Crystal record: YCr4Mn3O12 (Im-3)

The starting structure is that of YFe4Cu3O12 (Im-3), with Fe replaced by Cr, and Cu replaced by Mn.

Method
VASP relaxed the atoms and the lattice in PBE+U, with PBE PAW potentials (O, Cr_pv, Mn_pv, Y_sv), a 520 eV cutoff, Gaussian smearing of 0.05 eV, U = 3.7 eV on Cr d, U = 3.9 eV on Mn d and 4×4×4 k-points along the computed cell's own vectors. r2SCAN was run once at that geometry, with no U, from the same starting spins. Its potential for Cr has the 3p shell in the core. The spins are collinear and spin–orbit coupling is left out, so no moment has an orbital part. An atom's moment is the part within a sphere round it, so the atoms' moments needn't add up to the cell's. In a test, such moments on V to Ni lay typically 0.2 to 0.4 μB from measured ordered moments. In a test, a search of spin orders like the one below ended with antiparallel spins for three in four known antiferromagnets, and with parallel ones for seven in eight ferromagnets.

Computing times, on virtual CPUs of a shared Intel Xeon server
Method | k-points | Work | Runs | Total CPU time
PBE+U (VASP) | 4×4×4 | 1 cell of 20 atoms, relaxed | 4 | 51 min
r2SCAN (VASP) | 4×4×4 | 1 cell of 20 atoms, fixed geometry | 1 | 22 min
A total includes any relaxation, mostly from another method's geometry, and further runs for band edges, spin states, other properties or references, whose cells and meshes can differ.

The PBE+U formation energy is against the pure elements, each relaxed by the same method but with no U on Cr or Mn. It includes the fitted corrections of Wang et al. (2021) that the Materials Project uses: −0.687 eV for each O, −1.999 eV for each Cr and −1.668 eV for each Mn. In a test on known compounds, such values lay typically 0.05 eV per atom from measured enthalpies, and over 0.18 in one case of ten. It doesn't show whether the crystal is stable against other compounds.

Structure
The crystal is cubic (Im-3). Its 20-atom cell in JSON:
{"lattice_angstrom": [[-3.7393, 3.7393, 3.7393], [3.7393, -3.7393, 3.7393], [3.7393, 3.7393, -3.7393]], "species": ["O", "O", "O", "O", "O", "O", "O", "O", "O", "O", "O", "O", "Cr", "Cr", "Cr", "Cr", "Mn", "Mn", "Mn", "Y"], "fractional": [[0.1729, 0.8682, 0.6953], [0.8271, 0.1318, 0.3047], [0.8271, 0.5224, 0.6953], [0.1729, 0.4776, 0.3047], [0.8682, 0.6953, 0.1729], [0.1318, 0.3047, 0.8271], [0.5224, 0.6953, 0.8271], [0.4776, 0.3047, 0.1729], [0.6953, 0.1729, 0.8682], [0.3047, 0.8271, 0.1318], [0.6953, 0.8271, 0.5224], [0.3047, 0.1729, 0.4776], [0.0, 0.5, 0.0], [0.5, 0.5, 0.5], [0.0, 0.0, 0.5], [0.5, 0.0, 0.0], [0.5, 0.0, 0.5], [0.0, 0.5, 0.5], [0.5, 0.5, 0.0], [0.0, 0.0, 0.0]]}

Spin moments in μB, in the same order of atoms:
PBE+U: −0.04 −0.04 −0.04 −0.04 −0.04 −0.04 −0.04 −0.04 −0.04 −0.04 −0.04 −0.04 2.91 2.91 2.91 2.91 3.98 3.98 3.98 0.04
r2SCAN: 0.01 0.01 0.01 0.01 0.01 0.01 0.01 0.01 0.01 0.01 0.01 0.01 2.84 2.84 2.84 2.84 3.88 3.88 3.88 0.04

Results
Property | Method and value
Net spin moment of the 20-atom cell | PBE+U gives 24.00 μB, r2SCAN gives 24.00 μB
Formation energy | PBE+U gives −2.432 eV/atom
Volume | PBE+U gives 10.46 Å³ per atom

In PBE+U the state given has parallel spins, and a gap at the computed k-points. Its spins started with sizes of 4 μB on Cr and 5 μB on Mn. The crystal was first relaxed from a start with parallel spins, and two other patterns of signs were then tried at that geometry. The first state is the one given. The nearest other had antiparallel spins that don't cancel, with a net moment of 4.00 μB for this cell, and lay 11 meV per atom of Cr or Mn above it. An order that wasn't tried may lie lower. The relaxation kept the symmetry of the atoms and their starting spins. Any distortions of under 0.02 Å were then averaged out.